Relaxed structures: HfSnSe3Te

In HfSnSe3Te, every Sn atom was replaced by Ti, V, Zr or Pb. Each began in the structure of HfSnSe3Te, and the atoms and the lattice relaxed within its symmetry.

HfSnSe3Te (P3m1), relaxed in rVV10 (our DFT code):
{"group": "P3m1", "cell": {"a": 3.909, "c": 12.656}, "sites": [["Hf", "1a", 0, 0, 0.9857], ["Se", "1b", "1/3", "2/3", 0.632], ["Se", "1c", "2/3", "1/3", 0.3762], ["Se", "1c", "2/3", "1/3", 0.8683], ["Sn", "1a", 0, 0, 0.5044], ["Te", "1b", "1/3", "2/3", 0.1334]]}

HfSnSe3Te (P3m1), relaxed in LDA (VASP):
{"group": "P3m1", "cell": {"a": 3.773, "c": 12.287}, "sites": [["Hf", "1a", 0, 0, 0.9857], ["Se", "1b", "1/3", "2/3", 0.6335], ["Se", "1c", "2/3", "1/3", 0.3741], ["Se", "1c", "2/3", "1/3", 0.8658], ["Sn", "1a", 0, 0, 0.5041], ["Te", "1b", "1/3", "2/3", 0.1369]]}

HfSnSe3Te (P3m1), relaxed in vdW-DF3-opt1 (Quantum ESPRESSO):
{"group": "P3m1", "cell": {"a": 3.821, "c": 12.539}, "sites": [["Hf", "1a", 0, 0, 0.9857], ["Se", "1b", "1/3", "2/3", 0.6303], ["Se", "1c", "2/3", "1/3", 0.3776], ["Se", "1c", "2/3", "1/3", 0.8684], ["Sn", "1a", 0, 0, 0.5042], ["Te", "1b", "1/3", "2/3", 0.1337]]}

HfSnSe3Te (P3m1), relaxed in r2SCAN+D3(BJ) (our DFT code):
{"group": "P3m1", "cell": {"a": 3.84, "c": 12.747}, "sites": [["Hf", "1a", 0, 0, 0.9856], ["Se", "1b", "1/3", "2/3", 0.6278], ["Se", "1c", "2/3", "1/3", 0.3815], ["Se", "1c", "2/3", "1/3", 0.8702], ["Sn", "1a", 0, 0, 0.5048], ["Te", "1b", "1/3", "2/3", 0.1301]]}

HfSnSe3Te (P3m1), relaxed in HSE06+D3(BJ) (our DFT code):
{"group": "P3m1", "cell": {"a": 3.787, "c": 12.206}, "sites": [["Hf", "1a", 0, 0, 0.9867], ["Se", "1b", "1/3", "2/3", 0.6316], ["Se", "1c", "2/3", "1/3", 0.3757], ["Se", "1c", "2/3", "1/3", 0.8643], ["Sn", "1a", 0, 0, 0.5039], ["Te", "1b", "1/3", "2/3", 0.1379]]}

HfTiSe3Te (P3m1), relaxed in HSE06+D3(BJ) (our DFT code):
{"group": "P3m1", "cell": {"a": 3.632, "c": 12.041}, "sites": [["Hf", "1a", 0, 0, 0.9862], ["Se", "1b", "1/3", "2/3", 0.6253], ["Se", "1c", "2/3", "1/3", 0.3828], ["Se", "1c", "2/3", "1/3", 0.8565], ["Te", "1b", "1/3", "2/3", 0.145], ["Ti", "1a", 0, 0, 0.5042]]}

HfVSe3Te (P3m1), spin-polarized, unstable to distortion according to a learned potential, relaxed in rVV10 (our DFT code):
{"group": "P3m1", "cell": {"a": 3.703, "c": 12.408}, "sites": [["Hf", "1a", 0, 0, 0.9853], ["Se", "1b", "1/3", "2/3", 0.621], ["Se", "1c", "2/3", "1/3", 0.3882], ["Se", "1c", "2/3", "1/3", 0.8575], ["Te", "1b", "1/3", "2/3", 0.1434], ["V", "1a", 0, 0, 0.5046]]}

HfVSe3Te (P3m1), spin-polarized, unstable to distortion according to a learned potential, relaxed in r2SCAN+D3(BJ) (our DFT code):
{"group": "P3m1", "cell": {"a": 3.663, "c": 12.326}, "sites": [["Hf", "1a", 0, 0, 0.9855], ["Se", "1b", "1/3", "2/3", 0.6197], ["Se", "1c", "2/3", "1/3", 0.3889], ["Se", "1c", "2/3", "1/3", 0.8598], ["Te", "1b", "1/3", "2/3", 0.1418], ["V", "1a", 0, 0, 0.5044]]}

HfZrSe3Te (P3m1), relaxed in rVV10 (our DFT code):
{"group": "P3m1", "cell": {"a": 3.856, "c": 12.697}, "sites": [["Hf", "1a", 0, 0, 0.9851], ["Se", "1b", "1/3", "2/3", 0.6298], ["Se", "1c", "2/3", "1/3", 0.38], ["Se", "1c", "2/3", "1/3", 0.8662], ["Te", "1b", "1/3", "2/3", 0.1338], ["Zr", "1a", 0, 0, 0.505]]}

HfZrSe3Te (P3m1), relaxed in HSE06+D3(BJ) (our DFT code):
{"group": "P3m1", "cell": {"a": 3.751, "c": 12.198}, "sites": [["Hf", "1a", 0, 0, 0.9864], ["Se", "1b", "1/3", "2/3", 0.6324], ["Se", "1c", "2/3", "1/3", 0.3755], ["Se", "1c", "2/3", "1/3", 0.8628], ["Te", "1b", "1/3", "2/3", 0.1388], ["Zr", "1a", 0, 0, 0.5041]]}

HfPbSe3Te (P3m1), relaxed in LDA (VASP):
{"group": "P3m1", "cell": {"a": 3.841, "c": 12.138}, "sites": [["Hf", "1a", 0, 0, 0.9882], ["Pb", "1a", 0, 0, 0.5015], ["Se", "1b", "1/3", "2/3", 0.6405], ["Se", "1c", "2/3", "1/3", 0.3611], ["Se", "1c", "2/3", "1/3", 0.8699], ["Te", "1b", "1/3", "2/3", 0.1388]]}

HfPbSe3Te (P3m1), relaxed in vdW-DF3-opt1 (Quantum ESPRESSO):
{"group": "P3m1", "cell": {"a": 3.882, "c": 12.469}, "sites": [["Hf", "1a", 0, 0, 0.9875], ["Pb", "1a", 0, 0, 0.5021], ["Se", "1b", "1/3", "2/3", 0.6366], ["Se", "1c", "2/3", "1/3", 0.3668], ["Se", "1c", "2/3", "1/3", 0.8723], ["Te", "1b", "1/3", "2/3", 0.1347]]}

HfPbSe3Te (P3m1), relaxed in HSE06+D3(BJ) (our DFT code):
{"group": "P3m1", "cell": {"a": 3.845, "c": 12.174}, "sites": [["Hf", "1a", 0, 0, 0.9878], ["Pb", "1a", 0, 0, 0.5025], ["Se", "1b", "1/3", "2/3", 0.6377], ["Se", "1c", "2/3", "1/3", 0.3665], ["Se", "1c", "2/3", "1/3", 0.8677], ["Te", "1b", "1/3", "2/3", 0.1379]]}

HfVSe3Te (P3m1), held on the lattice of HfSnSe3Te, spin-polarized, relaxed in rVV10 (our DFT code):
{"group": "P3m1", "cell": {"a": 3.909, "c": 12.655}, "sites": [["Hf", "1a", 0, 0, 0.9871], ["Se", "1b", "1/3", "2/3", 0.6096], ["Se", "1c", "2/3", "1/3", 0.3951], ["Se", "1c", "2/3", "1/3", 0.8691], ["Te", "1b", "1/3", "2/3", 0.1362], ["V", "1a", 0, 0, 0.5029]]}

HfVSe3Te (P3m1), held on the lattice of HfSnSe3Te, spin-polarized, relaxed in r2SCAN+D3(BJ) (our DFT code):
{"group": "P3m1", "cell": {"a": 3.84, "c": 12.746}, "sites": [["Hf", "1a", 0, 0, 0.9878], ["Se", "1b", "1/3", "2/3", 0.6074], ["Se", "1c", "2/3", "1/3", 0.3964], ["Se", "1c", "2/3", "1/3", 0.8721], ["Te", "1b", "1/3", "2/3", 0.1339], ["V", "1a", 0, 0, 0.5024]]}
